Relaxed structures: GeO

Sheets with different numbers of (010) layers were taken from layered GeO, stacked as in the bulk. Each sheet stands free in vacuum, and its atoms and in-plane lattice relaxed.

A sheet of GeO (Pmn21), 1 layer, relaxed in r2SCAN+rVV10:
4
Lattice="4.1904 0 0 0 2.9557 0 0 0 15.1211" pbc="T T F"
Ge 2.244 1.478 6.405
O 1.199 0 7.083
O 3.294 1.478 8.038
Ge 0.149 0 8.716

A sheet of GeO (Pmn21), 1 layer, relaxed in rVV10:
4
Lattice="4.2496 0 0 0 3.0556 0 0 0 15.1211" pbc="T T F"
Ge 2.287 1.528 6.388
O 1.205 0 7.04
O 3.329 1.528 8.081
Ge 0.162 0 8.733

A sheet of GeO (Pmn21), 2 layers, relaxed in r2SCAN+rVV10:
8
Lattice="4.5682 0 0 0 2.9514 0 0 0 19.6987" pbc="T T F"
Ge 2.314 1.476 6.396
O 1.437 0 7.282
O 3.731 1.476 7.696
Ge 0.023 0 8.591
Ge 2.308 1.476 11.108
O 1.447 0 12.003
O 3.722 1.476 12.417
Ge 0.03 0 13.302

A sheet of GeO (Pmn21), 2 layers, relaxed in rVV10:
8
Lattice="4.6884 0 0 0 3.0537 0 0 0 19.6987" pbc="T T F"
Ge 2.381 1.527 6.331
O 1.469 0 7.203
O 3.822 1.527 7.668
Ge 0.031 0 8.55
Ge 2.375 1.527 11.149
O 1.478 0 12.031
O 3.814 1.527 12.495
Ge 0.037 0 13.367

A sheet of GeO (Pmn21), 4 layers, relaxed in r2SCAN+rVV10:
16
Lattice="4.6085 0 0 0 2.959 0 0 0 28.854" pbc="T T F"
Ge 2.284 1.48 6.558
O 1.467 0 7.501
O 3.782 1.48 7.759
Ge 4.583 0 8.711
Ge 2.279 1.48 11.119
O 1.539 0 12.119
O 3.844 1.48 12.234
Ge 4.584 0 13.235
Ge 2.279 1.48 15.619
O 1.54 0 16.62
O 3.843 1.48 16.735
Ge 4.583 0 17.735
Ge 2.279 1.48 20.143
O 1.478 0 21.095
O 3.771 1.48 21.353
Ge 4.588 0 22.296

A sheet of GeO (Pmn21), 4 layers, relaxed in rVV10:
16
Lattice="4.7327 0 0 0 3.0662 0 0 0 28.854" pbc="T T F"
Ge 2.363 1.533 6.397
O 1.502 0 7.321
O 3.879 1.533 7.641
Ge 4.725 0 8.575
Ge 2.328 1.533 11.071
O 1.579 0 12.088
O 3.947 1.533 12.177
Ge 4.695 0 13.195
Ge 2.329 1.533 15.659
O 1.58 0 16.677
O 3.946 1.533 16.766
Ge 4.695 0 17.783
Ge 2.359 1.533 20.279
O 1.513 0 21.213
O 3.869 1.533 21.533
Ge 4.729 0 22.457
